Relaxed structures: V3Cr

In V3Cr, a fraction x of the V atoms was replaced by Ta. Every composition used one cell of 8 atoms with 6 of these sites, and the atoms and the lattice relaxed.

V3Cr (P4/mmm), relaxed in PBEsol (our DFT code):
{"group": "P4/mmm", "cell": {"a": 2.911, "c": 5.864}, "sites": [["Cr", "1b", 0, 0, 0.5], ["V", "1a", 0, 0, 0], ["V", "2h", 0.5, 0.5, 0.2582]]}

V3Cr (P4/mmm), relaxed in optPBE-vdW (VASP):
{"group": "P4/mmm", "cell": {"a": 2.946, "c": 5.946}, "sites": [["Cr", "1b", 0, 0, 0.5], ["V", "1a", 0, 0, 0], ["V", "2h", 0.5, 0.5, 0.2586]]}

V3Cr (P4/mmm), relaxed in HISS (our DFT code):
{"group": "P4/mmm", "cell": {"a": 2.862, "c": 6.077}, "sites": [["Cr", "1b", 0, 0, 0.5], ["V", "1a", 0, 0, 0], ["V", "2h", 0.5, 0.5, 0.2695]]}

V3Cr (P4/mmm), relaxed in HSE06 (our DFT code):
{"group": "P4/mmm", "cell": {"a": 2.889, "c": 5.995}, "sites": [["Cr", "1b", 0, 0, 0.5], ["V", "1a", 0, 0, 0], ["V", "2h", 0.5, 0.5, 0.2648]]}

TaV5Cr2 (I4/mmm), relaxed in r2SCAN (our DFT code):
{"group": "I4/mmm", "cell": {"a": 4.176, "c": 12.27}, "sites": [["Cr", "4e", 0, 0, 0.25], ["Ta", "2a", 0, 0, 0], ["V", "2b", 0, 0, 0.5], ["V", "8g", 0, 0.5, 0.1351]]}

TaV5Cr2 (I4/mmm), relaxed in HSE06 (our DFT code):
{"group": "I4/mmm", "cell": {"a": 4.109, "c": 12.557}, "sites": [["Cr", "4e", 0, 0, 0.2488], ["Ta", "2a", 0, 0, 0], ["V", "2b", 0, 0, 0.5], ["V", "8g", 0, 0.5, 0.1388]]}

Ta2VCr (P4/mmm), relaxed in PBEsol (our DFT code):
{"group": "P4/mmm", "cell": {"a": 3.091, "c": 6.215}, "sites": [["Cr", "1b", 0, 0, 0.5], ["Ta", "2h", 0.5, 0.5, 0.2565], ["V", "1a", 0, 0, 0]]}

Ta2VCr (P4/mmm), relaxed in optPBE-vdW (VASP):
{"group": "P4/mmm", "cell": {"a": 3.129, "c": 6.304}, "sites": [["Cr", "1b", 0, 0, 0.5], ["Ta", "2h", 0.5, 0.5, 0.2568], ["V", "1a", 0, 0, 0]]}

Ta2VCr (P4/mmm), relaxed in r2SCAN (our DFT code):
{"group": "P4/mmm", "cell": {"a": 3.109, "c": 6.284}, "sites": [["Cr", "1b", 0, 0, 0.5], ["Ta", "2h", 0.5, 0.5, 0.258], ["V", "1a", 0, 0, 0]]}

Ta2VCr (P4/mmm), relaxed in HISS (our DFT code):
{"group": "P4/mmm", "cell": {"a": 3.067, "c": 6.456}, "sites": [["Cr", "1b", 0, 0, 0.5], ["Ta", "2h", 0.5, 0.5, 0.2664], ["V", "1a", 0, 0, 0]]}

Ta2VCr (P4/mmm), relaxed in HSE06 (our DFT code):
{"group": "P4/mmm", "cell": {"a": 3.093, "c": 6.32}, "sites": [["Cr", "1b", 0, 0, 0.5], ["Ta", "2h", 0.5, 0.5, 0.2611], ["V", "1a", 0, 0, 0]]}

Ta5VCr2 (I4/mmm), relaxed in HSE06 (our DFT code):
{"group": "I4/mmm", "cell": {"a": 4.386, "c": 13.185}, "sites": [["Cr", "4e", 0, 0, 0.2484], ["Ta", "2a", 0, 0, 0], ["Ta", "8g", 0, 0.5, 0.1361], ["V", "2b", 0, 0, 0.5]]}

Ta3Cr (P4/mmm), relaxed in PBEsol (our DFT code):
{"group": "P4/mmm", "cell": {"a": 3.145, "c": 6.487}, "sites": [["Cr", "1b", 0, 0, 0.5], ["Ta", "1a", 0, 0, 0], ["Ta", "2h", 0.5, 0.5, 0.2697]]}

Ta3Cr (P4/mmm), relaxed in optPBE-vdW (VASP):
{"group": "P4/mmm", "cell": {"a": 3.179, "c": 6.606}, "sites": [["Cr", "1b", 0, 0, 0.5], ["Ta", "1a", 0, 0, 0], ["Ta", "2h", 0.5, 0.5, 0.2709]]}

Ta3Cr (P4/mmm), relaxed in HSE06 (our DFT code):
{"group": "P4/mmm", "cell": {"a": 3.123, "c": 6.758}, "sites": [["Cr", "1b", 0, 0, 0.5], ["Ta", "1a", 0, 0, 0], ["Ta", "2h", 0.5, 0.5, 0.2792]]}
